Trigonal Mo6NiS8 from first principles

This crystal was derived from Mo6MnSe8 (R-3) by replacing Mn by Ni, then replacing Se by S.

Method
PBEsol: plane-wave DFT (VASP), gave the structure
SevenNet-l3i5: machine-learned potential, relaxed for itself

Computing times, on virtual CPUs of a shared server
Method | k-points | One run
PBEsol (VASP) | 5×5×5 | 2.8 min on 12 CPUs
SevenNet-l3i5 | n/a | under 1 s on 1 CPU
One run is the wall time to compute the 15-atom cell from scratch, at fixed geometry with those k-points, plus any analysis of its bands, orbitals and charges, which differs between methods.

A machine-learned potential finds that this structure, once disturbed, distorts and gains at least 31 meV per atom. The density of states is a broadened average over interpolated bands, and can be 20% or more from the value at the Fermi level itself. The orbitals' densities at the program's own Fermi level add up to more than the PBEsol density of states. Two such values in three are over 10% too low, and some by half. The formation energy's elemental references include the S8 molecule. The spins were started parallel, and another order may lie lower.

Structure
data_Mo6NiS8
_symmetry_space_group_name_H-M 'R-3'
_symmetry_Int_Tables_number 148
_cell_length_a 9.25
_cell_length_b 9.25
_cell_length_c 10.315
_cell_angle_alpha 90
_cell_angle_beta 90
_cell_angle_gamma 120
loop_
_atom_site_label
_atom_site_fract_x
_atom_site_fract_y
_atom_site_fract_z
Ni1 0 0 0
S1 0.0549 0.3454 0.0796
S2 0 0 0.2075
Mo1 0.1576 0.1776 0.3883

Properties
Method | Formation energy (eV/atom) | Spin moment per atom (μB) | Volume per atom (Å³) | Density of states within 0.4 eV of E_F (states/eV per atom)
PBEsol | −0.678 | 0.04 | 16.98 | 0.67
SevenNet-l3i5 | −0.606 | n/a | 17.92 | n/a

It has no band gap in PBEsol, and the states at the Fermi level are mainly Mo d and Ni d. Local-orbital LDA in the program CP2K has no result, as it failed a test of convergence.

Stability
At 0 K, SevenNet-l3i5 finds it unstable, with imaginary vibration at the zone centre (down to 111i cm⁻¹).